Relaxed structures: LaNiCuGa

In LaNiCuGa, every Cu atom was replaced by Ag, Pt or Au. Each began in the structure of LaNiCuGa, and the atoms and the lattice relaxed within its symmetry.

LaNiAgGa (R3m), relaxed in PBEsol:
{"group": "R3m", "cell": {"a": 4.323, "c": 14.713}, "sites": [["Ag", "3a", 0, 0, 0.2097], ["Ga", "3a", 0, 0, 0.4752], ["La", "3a", 0, 0, 0.0042], ["Ni", "3a", 0, 0, 0.8042]]}

LaNiAgGa (R3m), relaxed in r2SCAN+rVV10:
{"group": "R3m", "cell": {"a": 4.337, "c": 14.876}, "sites": [["Ag", "3a", 0, 0, 0.7908], ["Ga", "3a", 0, 0, 0.5254], ["La", "3a", 0, 0, 0.9954], ["Ni", "3a", 0, 0, 0.195]]}

LaNiAgGa (R3m), relaxed in HSE06:
{"group": "R3m", "cell": {"a": 4.403, "c": 14.755}, "sites": [["Ag", "3a", 0, 0, 0.79], ["Ga", "3a", 0, 0, 0.5284], ["La", "3a", 0, 0, 0.9964], ["Ni", "3a", 0, 0, 0.1919]]}

LaNiAuGa (R3m), relaxed in PBEsol:
{"group": "R3m", "cell": {"a": 4.298, "c": 14.882}, "sites": [["Au", "3a", 0, 0, 0.7904], ["Ga", "3a", 0, 0, 0.5216], ["La", "3a", 0, 0, 0.9964], ["Ni", "3a", 0, 0, 0.1983]]}

LaNiAuGa (R3m), relaxed in r2SCAN+rVV10:
{"group": "R3m", "cell": {"a": 4.289, "c": 15.184}, "sites": [["Au", "3a", 0, 0, 0.7911], ["Ga", "3a", 0, 0, 0.5204], ["La", "3a", 0, 0, 0.9959], ["Ni", "3a", 0, 0, 0.1993]]}

LaNiAuGa (R3m), relaxed in HSE06:
{"group": "R3m", "cell": {"a": 4.365, "c": 14.925}, "sites": [["Au", "3a", 0, 0, 0.7916], ["Ga", "3a", 0, 0, 0.522], ["La", "3a", 0, 0, 0.9973], ["Ni", "3a", 0, 0, 0.1959]]}

LaNiAgGa (R3m), held on the lattice of LaNiCuGa, relaxed in r2SCAN:
{"group": "R3m", "cell": {"a": 4.219, "c": 14.712}, "sites": [["Ag", "3a", 0, 0, 0.7885], ["Ga", "3a", 0, 0, 0.5249], ["La", "3a", 0, 0, 0.9946], ["Ni", "3a", 0, 0, 0.1986]]}

LaNiAgGa (R3m), held on the lattice of LaNiCuGa, relaxed in PBEsol:
{"group": "R3m", "cell": {"a": 4.196, "c": 14.427}, "sites": [["Ag", "3a", 0, 0, 0.7874], ["Ga", "3a", 0, 0, 0.5243], ["La", "3a", 0, 0, 0.9952], ["Ni", "3a", 0, 0, 0.1998]]}

LaNiAgGa (R3m), held on the lattice of LaNiCuGa, relaxed in r2SCAN+rVV10:
{"group": "R3m", "cell": {"a": 4.203, "c": 14.619}, "sites": [["Ag", "3a", 0, 0, 0.7881], ["Ga", "3a", 0, 0, 0.5245], ["La", "3a", 0, 0, 0.9948], ["Ni", "3a", 0, 0, 0.1993]]}

LaNiAgGa (R3m), held on the lattice of LaNiCuGa, relaxed in HSE06:
{"group": "R3m", "cell": {"a": 4.269, "c": 14.533}, "sites": [["Ag", "3a", 0, 0, 0.7877], ["Ga", "3a", 0, 0, 0.5283], ["La", "3a", 0, 0, 0.9958], ["Ni", "3a", 0, 0, 0.1949]]}
